Relaxed structures: BeZn3S4

In BeZn3S4, one Zn atom in 12 was replaced by Al, Ga or Cd. All runs used one cell of 32 atoms, in which the atoms and the lattice relaxed.

BeZn3S4 (P-43m), relaxed in r2SCAN+rVV10:
{"group": "P-43m", "cell": {"a": 5.241}, "sites": [["Be", "1a", 0, 0, 0], ["S", "4e", 0.2356, 0.2356, 0.7644], ["Zn", "3c", 0, 0.5, 0.5]]}

Al substituting for Zn in BeZn3S4 (P-43m), 1 in 12, relaxed in r2SCAN:
{"group": "I-42m", "cell": {"a": 10.552, "c": 10.444}, "sites": [["Al", "2b", 0, 0, 0.5], ["Be", "8i", 0.2488, 0.2488, 0.0035], ["S", "8i", 0.1295, 0.1295, 0.3844], ["S", "8i", 0.1331, 0.1331, 0.8838], ["S", "16j", 0.1319, 0.3672, 0.1186], ["Zn", "2a", 0, 0, 0], ["Zn", "4c", 0, 0.5, 0], ["Zn", "16j", 0.0025, 0.2503, 0.7513]]}

Al substituting for Zn in BeZn3S4 (P-43m), 1 in 12, relaxed in PBEsol:
{"group": "I-42m", "cell": {"a": 10.49, "c": 10.378}, "sites": [["Al", "2b", 0, 0, 0.5], ["Be", "8i", 0.2488, 0.2488, 0.0032], ["S", "8i", 0.1307, 0.1307, 0.384], ["S", "8i", 0.133, 0.133, 0.8838], ["S", "16j", 0.1319, 0.3671, 0.1184], ["Zn", "2a", 0, 0, 0], ["Zn", "4c", 0, 0.5, 0], ["Zn", "16j", 0.0025, 0.2503, 0.7511]]}

Al substituting for Zn in BeZn3S4 (P-43m), 1 in 12, relaxed in r2SCAN+rVV10:
{"group": "I-42m", "cell": {"a": 10.518, "c": 10.407}, "sites": [["Al", "2b", 0, 0, 0.5], ["Be", "8i", 0.2489, 0.2489, 0.0034], ["S", "8i", 0.1297, 0.1297, 0.3842], ["S", "8i", 0.1331, 0.1331, 0.8838], ["S", "16j", 0.1319, 0.3673, 0.1186], ["Zn", "2a", 0, 0, 0], ["Zn", "4c", 0, 0.5, 0], ["Zn", "16j", 0.0024, 0.2504, 0.7514]]}

Ga substituting for Zn in BeZn3S4 (P-43m), 1 in 12, spin-polarized, relaxed in r2SCAN:
{"group": "I-42m", "cell": {"a": 10.6, "c": 10.512}, "sites": [["Be", "8i", 0.2469, 0.2469, 0.999], ["Ga", "2b", 0, 0, 0.5], ["S", "8i", 0.1304, 0.1304, 0.881], ["S", "8i", 0.14, 0.14, 0.3769], ["S", "16j", 0.1319, 0.368, 0.6168], ["Zn", "2a", 0, 0, 0], ["Zn", "4c", 0, 0.5, 0], ["Zn", "16j", 0.0004, 0.252, 0.7508]]}

Ga substituting for Zn in BeZn3S4 (P-43m), 1 in 12, spin-polarized, relaxed in PBEsol:
{"group": "I-42m", "cell": {"a": 10.535, "c": 10.441}, "sites": [["Be", "8i", 0.2466, 0.2466, 0.9994], ["Ga", "2b", 0, 0, 0.5], ["S", "8i", 0.1306, 0.1306, 0.8811], ["S", "8i", 0.1399, 0.1399, 0.3772], ["S", "16j", 0.132, 0.3678, 0.1167], ["Zn", "2a", 0, 0, 0], ["Zn", "4c", 0, 0.5, 0], ["Zn", "16j", 0.0006, 0.2519, 0.7506]]}

Ga substituting for Zn in BeZn3S4 (P-43m), 1 in 12, spin-polarized, relaxed in r2SCAN+rVV10:
{"group": "I-42m", "cell": {"a": 10.563, "c": 10.472}, "sites": [["Be", "8i", 0.2468, 0.2468, 0.9991], ["Ga", "2b", 0, 0, 0.5], ["S", "8i", 0.1303, 0.1303, 0.8809], ["S", "8i", 0.14, 0.14, 0.3769], ["S", "16j", 0.132, 0.368, 0.1168], ["Zn", "2a", 0, 0, 0], ["Zn", "4c", 0, 0.5, 0], ["Zn", "16j", 0.0004, 0.252, 0.7507]]}

Cd substituting for Zn in BeZn3S4 (P-43m), 1 in 12, relaxed in r2SCAN:
{"group": "I-42m", "cell": {"a": 10.594, "c": 10.547}, "sites": [["Be", "8i", 0.2473, 0.2473, 0.9985], ["Cd", "2b", 0, 0, 0.5], ["S", "8i", 0.1303, 0.1303, 0.8811], ["S", "8i", 0.1409, 0.1409, 0.3748], ["S", "16j", 0.1314, 0.3676, 0.6164], ["Zn", "2a", 0, 0, 0], ["Zn", "4c", 0, 0.5, 0], ["Zn", "16j", 0.0001, 0.2526, 0.7515]]}

Cd substituting for Zn in BeZn3S4 (P-43m), 1 in 12, relaxed in PBEsol:
{"group": "I-42m", "cell": {"a": 10.524, "c": 10.481}, "sites": [["Be", "8i", 0.2473, 0.2473, 0.9989], ["Cd", "2b", 0, 0, 0.5], ["S", "8i", 0.1306, 0.1306, 0.8813], ["S", "8i", 0.1408, 0.1408, 0.375], ["S", "16j", 0.1316, 0.3675, 0.6163], ["Zn", "2a", 0, 0, 0], ["Zn", "4c", 0, 0.5, 0], ["Zn", "16j", 0.0002, 0.2525, 0.7515]]}

Cd substituting for Zn in BeZn3S4 (P-43m), 1 in 12, relaxed in r2SCAN+rVV10:
{"group": "I-42m", "cell": {"a": 10.557, "c": 10.509}, "sites": [["Be", "8i", 0.2472, 0.2472, 0.9987], ["Cd", "2b", 0, 0, 0.5], ["S", "8i", 0.1303, 0.1303, 0.881], ["S", "8i", 0.1409, 0.1409, 0.3747], ["S", "16j", 0.1315, 0.3676, 0.6164], ["Zn", "2a", 0, 0, 0], ["Zn", "4c", 0, 0.5, 0], ["Zn", "16j", 0.0002, 0.2526, 0.7515]]}
